Relaxed structures: TiGeO4

Biaxial strain was applied to TiGeO4 in the (001) plane. Positive strain is tensile. Indices refer to the conventional cell of the ordered crystal (I-4). The atoms and the rest of the lattice relaxed, so that the only stress is the imposed one.

TiGeO4 (I-4), relaxed in HSE06:
{"group": "I-4", "cell": {"a": 5.623, "c": 8.089}, "sites": [["Ge", "2a", 0, 0, 0], ["O", "8g", 0.059, 0.2455, 0.8769], ["Ti", "2d", 0, 0.5, 0.75]]}

TiGeO4 (I-4), relaxed in PBEsol:
{"group": "I-4", "cell": {"a": 5.584, "c": 8.101}, "sites": [["Ge", "2a", 0, 0, 0], ["O", "8g", 0.0727, 0.2456, 0.8767], ["Ti", "2d", 0, 0.5, 0.75]]}

TiGeO4 (I-4), relaxed in r2SCAN:
{"group": "I-4", "cell": {"a": 5.516, "c": 8.073}, "sites": [["Ge", "2a", 0, 0, 0], ["O", "8g", 0.084, 0.2445, 0.877], ["Ti", "2d", 0, 0.5, 0.75]]}

TiGeO4 (I-4), -0.75% biaxial strain in the (001) plane, relaxed in HSE06:
{"group": "I-4", "cell": {"a": 5.583, "c": 8.112}, "sites": [["Ge", "2a", 0, 0, 0], ["O", "8g", 0.0651, 0.2454, 0.8769], ["Ti", "2d", 0, 0.5, 0.75]]}

TiGeO4 (I-4), -0.75% biaxial strain in the (001) plane, relaxed in PBEsol:
{"group": "I-4", "cell": {"a": 5.543, "c": 8.118}, "sites": [["Ge", "2a", 0, 0, 0], ["O", "8g", 0.0786, 0.2455, 0.8767], ["Ti", "2d", 0, 0.5, 0.75]]}

TiGeO4 (I-4), -0.75% biaxial strain in the (001) plane, relaxed in r2SCAN:
{"group": "I-4", "cell": {"a": 5.474, "c": 8.09}, "sites": [["Ge", "2a", 0, 0, 0], ["O", "8g", 0.0895, 0.2444, 0.877], ["Ti", "2d", 0, 0.5, 0.75]]}

TiGeO4 (I-4), +0.75% biaxial strain in the (001) plane, relaxed in HSE06:
{"group": "I-4", "cell": {"a": 5.667, "c": 8.068}, "sites": [["Ge", "2a", 0, 0, 0], ["O", "8g", 0.0512, 0.2456, 0.8769], ["Ti", "2d", 0, 0.5, 0.75]]}

TiGeO4 (I-4), +0.75% biaxial strain in the (001) plane, relaxed in PBEsol:
{"group": "I-4", "cell": {"a": 5.627, "c": 8.084}, "sites": [["Ge", "2a", 0, 0, 0], ["O", "8g", 0.0659, 0.2457, 0.8767], ["Ti", "2d", 0, 0.5, 0.75]]}

TiGeO4 (I-4), +0.75% biaxial strain in the (001) plane, relaxed in r2SCAN:
{"group": "I-4", "cell": {"a": 5.557, "c": 8.057}, "sites": [["Ge", "2a", 0, 0, 0], ["O", "8g", 0.0784, 0.2446, 0.877], ["Ti", "2d", 0, 0.5, 0.75]]}

TiGeO4 (I-4), +1.5% biaxial strain in the (001) plane, relaxed in HSE06:
{"group": "I-4", "cell": {"a": 5.71, "c": 8.051}, "sites": [["Ge", "2a", 0, 0, 0], ["O", "8g", 0.0417, 0.2457, 0.8769], ["Ti", "2d", 0, 0.5, 0.75]]}

TiGeO4 (I-4), +1.5% biaxial strain in the (001) plane, relaxed in PBEsol:
{"group": "I-4", "cell": {"a": 5.669, "c": 8.064}, "sites": [["Ge", "2a", 0, 0, 0], ["O", "8g", 0.0591, 0.2458, 0.8767], ["Ti", "2d", 0, 0.5, 0.75]]}

TiGeO4 (I-4), +1.5% biaxial strain in the (001) plane, relaxed in r2SCAN:
{"group": "I-4", "cell": {"a": 5.598, "c": 8.041}, "sites": [["Ge", "2a", 0, 0, 0], ["O", "8g", 0.0722, 0.2447, 0.877], ["Ti", "2d", 0, 0.5, 0.75]]}

TiGeO4 (I-4), +1.5% biaxial strain in the (001) plane, other dimensions held, relaxed in HSE06:
{"group": "I-4", "cell": {"a": 5.71, "c": 8.089}, "sites": [["Ge", "2a", 0, 0, 0], ["O", "8g", 0.0377, 0.2457, 0.877], ["Ti", "2d", 0, 0.5, 0.75]]}

TiGeO4 (I-4), +1.5% biaxial strain in the (001) plane, other dimensions held, relaxed in PBEsol:
{"group": "I-4", "cell": {"a": 5.669, "c": 8.101}, "sites": [["Ge", "2a", 0, 0, 0], ["O", "8g", 0.0568, 0.2459, 0.8768], ["Ti", "2d", 0, 0.5, 0.75]]}

TiGeO4 (I-4), +1.5% biaxial strain in the (001) plane, other dimensions held, relaxed in r2SCAN:
{"group": "I-4", "cell": {"a": 5.598, "c": 8.073}, "sites": [["Ge", "2a", 0, 0, 0], ["O", "8g", 0.0706, 0.2447, 0.8771], ["Ti", "2d", 0, 0.5, 0.75]]}
